Relaxed structures: WSi2

The outermost plane of W on both faces of a (0001) film of WSi2 was replaced by V, Mo or Ta. The film has 12 atoms in its cell. They relaxed, at the in-plane lattice that an earlier step gave it.

A (0001) film of WSi2, about 9 Å thick, relaxed in PBEsol (GPAW):
12
Lattice="4.5826 0 0 -2.2913 3.9686 0 0 0 19.6054" pbc="T T F"
Si 1.198 0.649 6.433
Si 1.093 3.319 6.433
W -1.146 1.984 6.698
W 2.291 0 8.742
Si 0.013 1.26 8.702
Si 2.278 2.708 8.702
Si 3.484 0.619 10.904
W 1.146 1.984 10.863
Si -1.193 3.35 10.904
W -1.146 1.984 12.908
Si 1.161 0.713 13.172
Si 1.13 3.256 13.172

A (0001) film of WSi2, about 9 Å thick, with V for the outermost W, spin-polarized, relaxed in PBEsol (GPAW):
12
Lattice="4.5826 0 0 -2.2913 3.9686 0 0 0 19.7377" pbc="T T F"
Si 1.191 0.659 6.557
Si 1.1 3.31 6.557
V -1.146 1.984 6.751
W 2.291 0 8.804
Si -0.004 1.282 8.756
Si 2.295 2.687 8.756
W 1.146 1.984 10.934
Si 3.475 0.644 10.982
Si -1.183 3.324 10.982
V -1.146 1.984 12.987
Si 1.166 0.702 13.181
Si 1.125 3.267 13.181

A (0001) film of WSi2, about 9 Å thick, with Mo for the outermost W, relaxed in PBEsol (GPAW):
12
Lattice="4.5826 0 0 -2.2913 3.9686 0 0 0 19.7377" pbc="T T F"
Si 1.198 0.648 6.53
Si 1.093 3.321 6.53
Mo -1.146 1.984 6.752
W 2.291 0 8.814
Si 0.007 1.267 8.76
Si 2.284 2.702 8.76
W 1.146 1.984 10.924
Si 3.482 0.627 10.978
Si -1.191 3.341 10.978
Mo -1.146 1.984 12.986
Si 1.16 0.714 13.207
Si 1.131 3.255 13.207

A (0001) film of WSi2, about 9 Å thick, with Ta for the outermost W, relaxed in PBEsol (GPAW):
12
Lattice="4.5826 0 0 -2.2913 3.9686 0 0 0 19.7377" pbc="T T F"
Si 1.189 0.65 6.51
Si 1.103 3.319 6.51
Ta -1.146 1.984 6.655
W 2.291 0 8.797
Si 0.004 1.274 8.773
Si 2.287 2.695 8.773
W 1.146 1.984 10.941
Si 3.478 0.633 10.965
Si -1.186 3.335 10.965
Ta -1.146 1.984 13.083
Si 1.157 0.704 13.228
Si 1.134 3.264 13.228
